Crystal record: AlMoCo6 (P-6m2)

This crystal was derived from TiMoCo6 (P-6m2; itself made from TaCo3 by substitution) by replacing Ti by Al.

Method
The geometry is from PBE (VASP, 450 eV cutoff) under symmetry constraints. Values from the machine-learned potential SevenNet-l3i5 follow a separate relaxation.

Computing times, on virtual CPUs of a shared server
Method | k-points | Work | Runs | Total CPU time
PBE (VASP) | 8×8×9 | 3 cells of 8 atoms, relaxed | 16 | 48 min
SevenNet-l3i5 | n/a | 3 cells of 8 atoms, relaxed, with phonons and elastic constants | 90 | 2.6 min
This crystal was computed as one of a series. A total includes any relaxation, mostly from another method's geometry, and further runs for band edges, spin states, other properties or references, whose cells and meshes can differ.

The density of states is a broadened average over interpolated bands, and can be 20% or more from the value at the Fermi level itself. The spins were started parallel, and another order may lie lower.

Structure
The crystal is hexagonal (P-6m2). Its primitive cell in fractional coordinates:
a, b, c = 5.079, 5.079, 4.1 Å; α, β, γ = 90°, 90°, 120°
Al 0.3333 0.6667 0
Co 0.1656 0.3313 0.5
Co 0.6687 0.8344 0.5
Co 0.1656 0.8344 0.5
Co 0.8386 0.6771 0
Co 0.3229 0.1614 0
Co 0.8386 0.1614 0
Mo 0.6667 0.3333 0.5

Properties
Formation energy (eV/atom): PBE gives −0.088, SevenNet-l3i5 gives −0.165
Spin moment per atom (μB): PBE gives 0.61
Volume per atom (Å³): PBE gives 11.45, SevenNet-l3i5 gives 11.45
Bulk modulus (GPa): SevenNet-l3i5 gives 211
Density of states at E_F (states/eV per atom): PBE gives 1.14

It has no band gap in PBE, and the states at the Fermi level are mainly Co d. The force field EAM disagrees on the bulk modulus, giving 142 GPa. LAK in the program VASP has no result, as it failed a test of convergence.

Stability
At 0 K, SevenNet-l3i5 finds no imaginary vibration in a supercell of 64 atoms.